Crystal record: AlInB2Sb4 (P-4m2)

AlInB2Sb4 was built from InGaSb2 (P-4m2; itself made from GaSb by substitution) by replacing Ga by B, then making a 1 + 1 superlattice of In and Al (001) planes (on the ordered crystal's own axes).

How was it computed?
Our DFT code relaxed the cell in PBE, with our DFT code's soft PAW datasets, plane waves to 420 eV, Gaussian smearing of 0.1 eV. That geometry also served for r2SCAN+D4 (VASP). A copy was also relaxed with the machine-learned potential PET-MAD-S 1.6.

Computing times, on virtual CPUs of a shared Intel Xeon (Granite Rapids) server
Method | k-points | One run
PBE (our DFT code) | 9×9×3 | 97 s on 1 CPU
r2SCAN+D4 (VASP) | 9×9×3 | not given
PET-MAD-S 1.6 | n/a | under 1 s on 1 CPU
One run is the wall time to compute the 8-atom cell from scratch, at fixed geometry with those k-points, plus any analysis of its bands, orbitals and charges, which differs between methods.

The density of states is a broadened average over interpolated bands, and can be 20% or more from the value at the Fermi level itself.

Where are the atoms?
The crystal is tetragonal (P-4m2). Its primitive cell in extended XYZ format, in Å:
8
Lattice="4.0684 0 0 0 4.0684 0 0 0 12.1837" pbc="T T T"
B 0 0 0.099
B 0 0 5.993
Al 2.034 2.034 3.046
In 2.034 2.034 9.138
Sb 0 2.034 1.361
Sb 0 2.034 7.236
Sb 2.034 0 4.731
Sb 2.034 0 11.04

What does the calculation predict?
Method | Formation energy (eV/atom) | Volume per atom (Å³) | Bulk modulus (GPa) | Density of states within 0.4 eV of E_F (states/eV per atom)
PBE | 0.336 | 25.21 | n/a | 0.14
PET-MAD-S 1.6 | 0.250 | 24.51 | 66 | n/a
r2SCAN+D4 | n/a | n/a | n/a | 0.10

It has no band gap in PBE.

What is known of its stability?
At 0 K, PBE finds no imaginary vibration at the zone centre. In PBE it is unstable against its elements.